Relaxed structures: PbSn4SeTe4

The amount of Sb in PbSn4SeTe4 was varied, by putting it in place of one Te atom (next to 6 Sn) in cells of 20 and 10 atoms. In each cell the atoms and the lattice relaxed.

Sb substituting for Te (next to 6 Sn) in PbSn4SeTe4 (I4/mmm), 12.5% Sb, relaxed in PBEsol (VASP):
20
Lattice="-4.3981 4.3981 0 -4.3991 -4.3991 0 2.1996 2.1996 15.6523" pbc="T T T"
Se -2.2 -2.2 0.04
Pb -4.399 -0.001 0.008
Pb 0 0 0.015
Se -2.199 2.199 0.015
Sn -2.2 -2.2 2.919
Sn -2.199 2.199 3.007
Te -4.399 -0.001 3.191
Te 0 0 3.182
Te -2.2 -2.2 6.23
Te -2.199 2.199 6.218
Sn -4.399 -0.001 6.337
Sn 0 0 6.354
Sn -2.2 -2.2 9.315
Sn -2.199 2.199 9.331
Sb 0 0 9.431
Te -4.399 -0.001 9.464
Te -2.2 -2.2 12.481
Sn 0 0 12.5
Te -2.199 2.199 12.487
Sn -4.399 -0.001 12.691

Sb substituting for Te (next to 6 Sn) in PbSn4SeTe4 (I4/mmm), 25% Sb, relaxed in PBEsol (VASP):
10
Lattice="0 -4.3661 0 -4.3661 0 0 2.1831 -2.1831 -15.7037" pbc="T T T"
Pb -2.183 -2.183 -15.681
Se 0 -4.366 -15.649
Sn 0 -4.366 -12.783
Te -2.183 -2.183 -12.459
Te 0 -4.366 -9.423
Sn -2.183 -2.183 -9.304
Sn 0 -4.366 -6.372
Sb -2.183 -2.183 -6.219
Te 0 -4.366 -3.154
Sn -2.183 -2.183 -3.18
